Relaxed structures from a DFT study of Ga on Ti's site in TiO2 (I41/amd)

They can include metastable forms and reference structures, such as a clean host or a free molecule. Learned potentials proposed many of the starting structures, and made any amorphous part.

A periodic cell (GaO48Ti23, charge +2, net moment 1 μB), relaxed in DD-RSH-CAM:
72
Lattice="0 0 9.58 -7.5551 7.5551 0 -9.4438 -1.8888 4.79" pbc="T T T"
Ti -3.737 2.833 1.231
Ti -7.536 6.28 1.295
O -9.387 6.697 1.611
O -5.667 2.773 1.657
O -7.579 2.782 3.191
O -3.796 2.807 3.206
O -11.318 6.638 3.154
O -7.544 6.571 3.197
Ti -9.454 3.107 3.531
Ti -5.635 -0.96 3.604
Ti -5.667 2.796 3.609
Ti -9.444 6.73 3.574
O -9.456 0.825 3.654
O -5.71 0.912 4.041
O -1.908 0.974 4.03
O -13.193 4.714 4.031
O -5.674 4.681 4.027
O -9.434 4.827 3.954
O -9.446 0.168 4.763
O -9.44 2.929 5.438
O -5.692 -0.959 5.568
O -13.255 2.826 5.577
O -5.69 2.809 5.583
O -9.508 6.618 5.55
Ti -5.737 0.919 6.011
Ti -2.006 0.967 5.985
Ti -13.219 4.712 5.988
Ti -5.637 4.665 5.999
Ti -9.468 4.806 6.024
Ga -9.46 1.37 6.344
O -3.811 0.954 6.418
O -15.141 4.737 6.408
O -11.334 4.726 6.427
O -11.343 1.009 6.508
O -7.57 0.954 6.5
O -7.553 4.736 6.457
O -1.876 0.885 7.914
O -13.225 4.696 7.947
O -5.656 0.912 7.991
O -9.439 4.691 7.953
O -5.669 4.696 7.982
O -9.448 0.996 8.145
Ti -7.534 0.867 8.428
Ti -3.799 0.951 8.402
Ti -7.531 4.585 8.364
Ti -15.088 4.664 8.393
Ti -11.351 4.732 8.403
Ti -11.385 0.983 8.452
O -7.518 -0.994 8.808
O -7.512 2.793 8.842
O -3.728 2.825 8.827
O -11.323 6.605 8.815
O -11.377 2.85 8.852
O -7.551 6.582 8.959
O -15.041 4.664 10.343
O -11.343 0.946 10.411
O -7.565 0.869 10.397
O -3.751 0.947 10.353
O -7.556 4.593 10.431
O -11.304 4.737 10.371
Ti -7.446 -1.043 10.746
Ti -7.527 2.67 10.84
Ti -11.336 2.852 10.8
Ti -11.296 6.621 10.769
O -9.436 -1.151 11.076
O -5.632 -0.957 11.198
O -13.219 2.811 11.237
O -9.447 2.838 11.199
O -7.553 -1.035 12.703
O -11.317 2.85 12.77
Ti -9.432 -1.26 12.858
Ti -13.215 2.82 13.197

A periodic cell (GaO48Ti23, charge +1), relaxed in DD-RSH-CAM:
72
Lattice="0 0 9.58 -7.5551 7.5551 0 -9.4438 -1.8888 4.79" pbc="T T T"
Ti -3.738 2.833 1.228
Ti -7.545 6.31 1.268
O -5.664 2.786 1.649
O -9.395 6.676 1.619
O -7.562 2.83 3.176
O -3.807 2.798 3.216
O -11.319 6.616 3.157
O -7.547 6.572 3.199
Ti -5.646 -0.962 3.596
Ti -5.668 2.803 3.61
Ti -9.453 2.977 3.558
Ti -9.445 6.675 3.587
O -9.419 0.837 3.669
O -5.711 0.915 4.036
O -1.91 0.952 4.018
O -13.191 4.714 4.032
O -5.661 4.696 4.029
O -9.441 4.761 3.976
O -9.511 0.061 4.874
O -9.439 2.888 5.47
O -9.48 6.601 5.545
O -5.687 -0.959 5.566
O -13.266 2.831 5.572
O -5.687 2.819 5.578
Ti -5.72 0.923 6.007
Ti -1.974 0.956 5.981
Ti -13.222 4.715 5.989
Ti -5.64 4.677 5.994
Ti -9.466 4.768 6
Ga -9.456 1.27 6.291
O -3.807 0.952 6.407
O -15.14 4.746 6.414
O -11.332 4.717 6.423
O -11.378 1.043 6.524
O -7.535 0.977 6.507
O -7.556 4.732 6.452
O -1.899 0.842 7.891
O -13.221 4.699 7.947
O -5.641 0.914 7.995
O -9.439 4.703 7.957
O -5.676 4.716 7.979
O -9.446 0.965 8.114
Ti -7.521 0.891 8.415
Ti -3.776 0.945 8.391
Ti -11.382 0.966 8.444
Ti -7.542 4.632 8.365
Ti -15.095 4.683 8.388
Ti -11.342 4.723 8.402
O -7.517 -0.982 8.802
O -11.366 2.846 8.848
O -7.52 2.818 8.834
O -3.731 2.826 8.823
O -11.332 6.599 8.819
O -7.551 6.642 8.981
O -15.071 4.681 10.342
O -11.365 0.941 10.4
O -7.535 0.891 10.385
O -3.739 0.946 10.353
O -7.566 4.615 10.419
O -11.3 4.728 10.37
Ti -7.478 -1.025 10.751
Ti -7.525 2.689 10.832
Ti -11.331 2.843 10.8
Ti -11.305 6.62 10.771
O -9.432 -1.031 11.093
O -5.629 -0.947 11.189
O -13.228 2.821 11.228
O -9.448 2.8 11.204
O -7.526 -1.071 12.69
O -11.335 2.864 12.76
Ti -9.428 -1.1 12.929
Ti -13.217 2.822 13.194

A periodic cell (GaO48Ti23, charge -1), relaxed in DD-RSH-CAM:
72
Lattice="0 0 9.58 -7.5551 7.5551 0 -9.4438 -1.8888 4.79" pbc="T T T"
Ti -3.741 2.828 1.201
Ti -7.558 6.646 1.193
O -5.67 2.837 1.629
O -9.45 6.606 1.627
O -7.551 2.84 3.16
O -3.778 2.83 3.17
O -11.335 6.605 3.164
O -7.554 6.617 3.166
Ti -5.67 -0.941 3.594
Ti -9.443 2.805 3.599
Ti -5.661 2.833 3.584
Ti -9.444 6.603 3.602
O -9.441 0.945 3.994
O -5.669 0.944 4.018
O -1.901 0.942 4.021
O -13.218 4.721 4.019
O -9.442 4.723 4.014
O -5.662 4.724 4.019
O -9.448 -0.982 5.55
O -5.665 -0.949 5.557
O -13.228 2.837 5.555
O -5.663 2.838 5.556
O -9.445 2.868 5.553
O -9.445 6.615 5.553
Ga -9.443 0.943 5.986
Ti -5.703 0.946 5.995
Ti -1.895 0.937 5.987
Ti -13.22 4.721 5.987
Ti -9.438 4.683 5.981
Ti -5.668 4.72 5.986
O -11.367 0.944 6.428
O -7.519 0.947 6.425
O -3.773 0.947 6.421
O -15.106 4.719 6.421
O -11.336 4.731 6.42
O -7.549 4.735 6.418
O -9.442 0.941 7.982
O -5.663 0.942 7.96
O -1.89 0.932 7.95
O -13.221 4.717 7.955
O -9.443 4.708 7.956
O -5.662 4.717 7.954
Ti -11.309 0.938 8.376
Ti -7.585 0.949 8.376
Ti -3.787 0.944 8.374
Ti -15.113 4.726 8.384
Ti -11.331 4.719 8.383
Ti -7.557 4.728 8.391
O -7.541 -0.95 8.815
O -11.338 2.838 8.815
O -7.539 2.836 8.812
O -3.766 2.833 8.81
O -11.327 6.608 8.808
O -7.551 6.609 8.804
O -3.789 0.939 10.348
O -11.338 4.723 10.349
O -7.56 4.718 10.344
O -11.334 0.946 10.356
O -7.563 0.943 10.354
O -15.112 4.721 10.35
Ti -7.561 -0.937 10.779
Ti -11.325 2.823 10.776
Ti -7.547 2.84 10.777
Ti -11.329 6.611 10.776
O -9.442 -0.939 11.202
O -5.665 -0.941 11.208
O -13.223 2.838 11.205
O -9.446 2.834 11.203
O -7.549 -0.957 12.74
O -11.337 2.837 12.741
Ti -9.449 -0.921 13.18
Ti -13.219 2.831 13.172

A periodic cell (GaO48Ti23, net moment 1 μB), relaxed in DD-RSH-CAM:
72
Lattice="0 0 9.58 -7.5551 7.5551 0 -9.4438 -1.8888 4.79" pbc="T T T"
Ti -3.74 2.83 1.208
Ti -7.556 6.63 1.225
O -5.68 2.836 1.646
O -9.45 6.626 1.629
O -7.579 2.797 3.184
O -3.78 2.838 3.173
O -11.336 6.626 3.168
O -7.557 6.639 3.167
Ti -5.664 -0.939 3.601
Ti -5.655 2.821 3.593
Ti -9.447 3.015 3.561
Ti -9.453 6.686 3.599
O -9.444 0.944 3.909
O -5.664 0.943 4.025
O -1.905 0.967 4.03
O -13.218 4.721 4.018
O -5.682 4.716 4.019
O -9.44 4.782 4
O -9.44 -0.984 5.497
O -9.45 2.873 5.498
O -5.666 -0.95 5.561
O -13.23 2.839 5.561
O -5.654 2.836 5.564
O -9.454 6.623 5.559
Ga -9.444 0.944 6.021
Ti -5.705 0.945 6
Ti -1.901 0.949 6.002
Ti -13.221 4.721 5.989
Ti -9.443 4.701 6.015
Ti -5.662 4.716 5.989
O -11.356 0.949 6.418
O -7.532 0.945 6.418
O -3.764 0.947 6.435
O -15.108 4.718 6.425
O -11.336 4.732 6.424
O -7.55 4.713 6.42
O -9.443 0.941 7.985
O -5.662 0.933 7.963
O -1.863 0.972 7.974
O -13.221 4.718 7.962
O -9.441 4.685 7.956
O -5.662 4.698 7.959
Ti -7.576 0.917 8.383
Ti -11.316 0.972 8.383
Ti -3.792 0.956 8.381
Ti -7.547 4.646 8.388
Ti -15.104 4.709 8.39
Ti -11.34 4.737 8.39
O -7.539 -0.956 8.82
O -11.34 2.843 8.82
O -7.533 2.81 8.82
O -3.772 2.832 8.815
O -7.555 6.549 8.789
O -11.309 6.615 8.808
O -7.55 4.709 10.349
O -7.583 0.935 10.361
O -3.799 0.942 10.354
O -11.312 0.954 10.361
O -15.101 4.711 10.353
O -11.351 4.733 10.352
Ti -7.557 -0.941 10.777
Ti -11.329 2.828 10.776
Ti -7.543 2.828 10.792
Ti -11.335 6.615 10.78
O -9.44 -1.012 11.187
O -5.676 -0.947 11.218
O -13.214 2.842 11.218
O -9.448 2.907 11.187
O -7.57 -0.928 12.762
O -11.317 2.809 12.761
Ti -9.443 -1.129 13.141
Ti -13.225 2.828 13.181

A periodic cell (GaO48Ti23, charge +2, atomic moments summing to 0.9 μB), relaxed in r2SCAN:
72
Lattice="0 0 9.58 -7.5551 7.5551 0 -9.4438 -1.8888 4.79" pbc="T T T"
Ti -3.846 2.848 1.17
Ti -7.52 6.692 1.175
O -5.67 2.912 1.62
O -9.415 6.651 1.582
O -3.871 2.806 3.248
O -7.589 2.856 3.171
O -11.288 6.637 3.184
O -7.517 6.646 3.167
Ti -9.484 2.891 3.515
Ti -5.609 -0.965 3.588
Ti -5.779 2.828 3.608
Ti -9.4 6.618 3.576
O -9.488 0.951 3.791
O -5.638 0.933 3.963
O -1.795 0.968 3.97
O -13.18 4.723 4.008
O -9.416 4.742 3.959
O -5.678 4.7 4.02
O -9.417 -0.91 5.499
O -9.499 2.835 5.492
O -9.393 6.609 5.55
O -5.739 -0.913 5.594
Ga -9.844 0.961 5.615
O -13.207 2.832 5.571
O -5.831 2.768 5.602
Ti -5.385 0.927 5.899
Ti -1.735 0.917 5.928
Ti -13.211 4.717 5.987
Ti -9.445 4.681 5.955
Ti -5.688 4.675 6
O -3.669 0.958 6.307
O -15.094 4.726 6.391
O -7.566 4.722 6.397
O -11.327 4.786 6.376
O -11.41 0.925 6.515
O -8.635 0.951 7.176
O -5.633 0.946 7.826
O -1.853 0.894 7.932
O -13.209 4.68 7.97
O -9.438 4.664 7.958
O -5.664 4.706 7.977
O -9.327 0.961 8.331
Ti -3.664 0.926 8.391
Ti -11.565 0.95 8.429
Ti -15.091 4.686 8.378
Ti -11.32 4.72 8.361
Ti -7.569 4.741 8.371
Ti -7.251 0.933 8.709
O -7.464 -0.949 8.828
O -11.325 2.818 8.757
O -7.498 2.822 8.829
O -3.74 2.829 8.791
O -11.318 6.614 8.762
O -7.532 6.607 8.759
O -3.813 0.943 10.329
O -11.314 4.72 10.342
O -11.329 0.943 10.373
O -15.107 4.681 10.381
O -7.57 4.766 10.37
O -7.347 0.941 10.523
Ti -11.357 2.833 10.749
Ti -7.454 -1.052 10.811
Ti -7.575 2.949 10.784
Ti -11.273 6.591 10.765
O -9.363 -0.914 11.137
O -9.447 2.832 11.118
O -5.603 -1.019 11.195
O -13.245 2.778 11.158
O -11.353 2.881 12.717
O -7.504 -0.999 12.765
Ti -9.368 -0.966 13.117
Ti -13.232 2.846 13.156
